Relaxed structures: TaWSe4

In TaWSe4, every Se atom was replaced by S or Te. Each began in the structure of TaWSe4, and the atoms and the lattice relaxed within its symmetry.

TaWSe4 (P-6m2), relaxed in rev-vdW-DF2 (VASP):
{"group": "P-6m2", "cell": {"a": 3.383, "c": 12.879}, "sites": [["Se", "2g", 0, 0, 0.1285], ["Se", "2h", "1/3", "2/3", 0.3677], ["Ta", "1f", "2/3", "1/3", 0.5], ["W", "1e", "2/3", "1/3", 0]]}

TaWS4 (P-6m2), relaxed in rev-vdW-DF2 (VASP):
{"group": "P-6m2", "cell": {"a": 3.25, "c": 12.103}, "sites": [["S", "2g", 0, 0, 0.1277], ["S", "2h", "1/3", "2/3", 0.3686], ["Ta", "1f", "2/3", "1/3", 0.5], ["W", "1e", "2/3", "1/3", 0]]}

TaWS4 (P-6m2), held on the lattice of TaWSe4, relaxed in rev-vdW-DF2 (VASP):
{"group": "P-6m2", "cell": {"a": 3.383, "c": 12.875}, "sites": [["S", "2g", 0, 0, 0.1174], ["S", "2h", "1/3", "2/3", 0.3794], ["Ta", "1f", "2/3", "1/3", 0.5], ["W", "1e", "2/3", "1/3", 0]]}
